Relaxed structures: ZrO2

One point defect at a time was put into ZrO2: O vacancy; Zr interstitial. The perfect cell has 24 atoms. Its lattice was held, and the atoms relaxed.

A neutral O vacancy in ZrO2 (P42/nmc), 24-atom cell, relaxed in PBE (VASP):
23
Lattice="0 7.2455 0 -7.2455 0 0 3.6228 3.6228 5.2803" pbc="T T T"
Zr -3.623 0.02 0.011
Zr -3.623 3.603 0.011
O -5.458 3.53 1.028
O -1.787 3.53 1.028
O -5.458 7.338 1.028
O -1.787 7.338 1.028
O -3.623 1.811 1.611
O -3.623 5.434 1.616
O 0 5.434 1.609
Zr -1.769 1.811 2.61
Zr 1.769 1.811 2.61
Zr -1.795 5.434 2.666
Zr 1.795 5.434 2.666
O -1.797 3.632 3.661
O 1.797 3.632 3.661
O -1.797 7.236 3.661
O 1.797 7.236 3.661
O 0 5.434 4.244
O 0 9.057 4.233
O -3.623 5.434 4.313
O -3.623 9.057 4.259
Zr -3.623 7.263 5.265
Zr -3.623 10.851 5.265

A neutral Zr interstitial in ZrO2 (P42/nmc), 24-atom cell, relaxed in PBE (VASP):
{"group": "I-4m2", "cell": {"a": 7.246, "c": 10.561}, "sites": [["O", "8i", 0, 0.2347, 0.1404], ["O", "8i", 0, 0.2382, 0.636], ["O", "8i", 0, 0.2565, 0.8878], ["O", "8i", 0, 0.2601, 0.39], ["Zr", "2a", 0, 0, 0], ["Zr", "2b", 0, 0, 0.5], ["Zr", "2c", 0, 0.5, 0.25], ["Zr", "4f", 0, 0.5, 0.5105], ["Zr", "8h", 0.2361, 0.2639, 0.75]]}
